Relaxed structures: MgHgTe2

In MgHgTe2, every Te atom was replaced by S or Se. Each began in the structure of MgHgTe2, and the atoms and the lattice relaxed within its symmetry.

MgHgTe2 (C2/c), relaxed in SCAN+rVV10 (VASP):
{"group": "C2/c", "cell": {"a": 7.564, "b": 4.868, "c": 14.013, "beta": 98.98}, "sites": [["Hg", "4c", 0.25, 0.25, 0], ["Mg", "4e", 0, 0.2409, 0.25], ["Te", "8f", 0.181, 0.1031, 0.6341]]}

MgHgTe2 (C2/c), relaxed in LDA (SIESTA):
{"group": "C2/c", "cell": {"a": 7.432, "b": 4.417, "c": 13.867, "beta": 100.05}, "sites": [["Hg", "4c", 0.25, 0.25, 0], ["Mg", "4e", 0, 0.2351, 0.25], ["Te", "8f", 0.1606, 0.1648, 0.6289]]}

MgHgS2 (C2/c), relaxed in r2SCAN (VASP):
{"group": "C2/c", "cell": {"a": 6.683, "b": 3.97, "c": 13.35, "beta": 90.06}, "sites": [["Hg", "4d", 0.25, 0.25, 0.5], ["Mg", "4e", 0, 0.4305, 0.25], ["S", "8f", 0.1771, 0.0328, 0.8498]]}

MgHgS2 (C2/c), relaxed in SCAN+rVV10 (VASP):
{"group": "C2/c", "cell": {"a": 6.656, "b": 3.934, "c": 13.341, "beta": 91.3}, "sites": [["Hg", "4d", 0.25, 0.25, 0.5], ["Mg", "4e", 0, 0.4374, 0.25], ["S", "8f", 0.1813, 0.0303, 0.8492]]}

MgHgS2 (C2/c), relaxed in LDA (SIESTA):
{"group": "C2/c", "cell": {"a": 6.566, "b": 3.882, "c": 12.414, "beta": 97.39}, "sites": [["Hg", "4c", 0.25, 0.25, 0], ["Mg", "4e", 0, 0.2933, 0.25], ["S", "8f", 0.1577, 0.1468, 0.6358]]}

MgHgSe2 (C2/c), relaxed in PBEsol (GPAW):
{"group": "C2/c", "cell": {"a": 6.968, "b": 4.229, "c": 13.219, "beta": 96.12}, "sites": [["Hg", "4c", 0.25, 0.25, 0], ["Mg", "4e", 0, 0.3027, 0.25], ["Se", "8f", 0.1703, 0.113, 0.6391]]}

MgHgSe2 (C2/c), relaxed in r2SCAN (VASP) (doubtful: it relaxed to a cell whose proportions differ from the given one's by over 8%):
{"group": "C2/c", "cell": {"a": 6.974, "b": 4.589, "c": 13.301, "beta": 98.41}, "sites": [["Hg", "4c", 0.25, 0.25, 0], ["Mg", "4e", 0, 0.2525, 0.25], ["Se", "8f", 0.182, 0.0876, 0.6375]]}

MgHgSe2 (C2/c), relaxed in SCAN+rVV10 (VASP):
{"group": "C2/c", "cell": {"a": 6.96, "b": 4.434, "c": 13.248, "beta": 96.66}, "sites": [["Hg", "4c", 0.25, 0.25, 0], ["Mg", "4e", 0, 0.2817, 0.25], ["Se", "8f", 0.179, 0.0902, 0.6391]]}

MgHgSe2 (C2/c), relaxed in LDA (SIESTA):
{"group": "C2/c", "cell": {"a": 6.872, "b": 4.06, "c": 12.96, "beta": 98.56}, "sites": [["Hg", "4c", 0.25, 0.25, 0], ["Mg", "4e", 0, 0.2653, 0.25], ["Se", "8f", 0.156, 0.1662, 0.6328]]}
